Computed properties of AlYMg2 (Fm-3m)

This crystal was modelled from LaYAg2 (Fm-3m) by replacing La by Al, then replacing Ag by Mg.

VASP relaxed the cell in PBEsol, with PBE PAW potentials (Mg, Al, Y_sv), a 500 eV cutoff, Gaussian smearing of 0.1 eV. A copy was also relaxed with the hybrid HSE06 (VASP) and the machine-learned potential PET-OMAD-S.

Computing times, on virtual CPUs of a shared Intel Xeon server
Method | k-points | One run
PBEsol (VASP) | 9×9×9 | 20 s on 1 CPU
OFR2 (VASP) | 9×9×9 | 72 s on 1 CPU
HSE06 (VASP) | 8×8×8 | 2.4 min on 12 CPUs
PET-OMAD-S | n/a | under 1 s on 1 CPU
One run is the wall time to compute the 4-atom cell from scratch, at fixed geometry with those k-points, plus any analysis of its bands, orbitals and charges, which differs between methods. HSE06 (VASP) takes its exact exchange from every second k-point along each axis.

The Fermi velocity is from interpolated bands, which at times puts it 10 to 20% too low. HSE06 tends to make a metal's bands too wide and its moments too large, so a GGA is often nearer to measurement. The density of states is a broadened average over interpolated bands, and can be 20% or more from the value at the Fermi level itself.

Property | Method and value
Formation energy (eV/atom) | PBEsol gives −0.066, HSE06 gives −0.075, PET-OMAD-S gives −0.053
Volume per atom (Å³) | PBEsol gives 21.54, HSE06 gives 21.94, PET-OMAD-S gives 21.67
Bulk modulus (GPa) | PBEsol gives 51, PET-OMAD-S gives 47
Density of states at E_F (states/eV per atom) | PBEsol gives 0.43, HSE06 gives 0.32
Shear modulus (GPa) | PBEsol gives 22, PET-OMAD-S gives 15
Debye temperature from elasticity (K) | PBEsol gives 314, PET-OMAD-S gives 265
Highest phonon at Γ (cm⁻¹) | PBEsol gives 263, PET-OMAD-S gives 255
Mean Fermi velocity (10⁵ m/s) | PBEsol gives 5.7, HSE06 gives 7.5

It has no band gap in PBEsol. It has none in HSE06 either.

At 0 K, PBEsol finds no imaginary vibration at the zone centre, though PET-OMAD-S finds a vibration that is very soft or unstable.

The crystal is cubic, Fm-3m (No. 225), with a = 7.011 Å. Its sites are Y 4b (0, 0, 1/2); Mg 8c (1/4, 1/4, 1/4); Al 4a (0, 0, 0).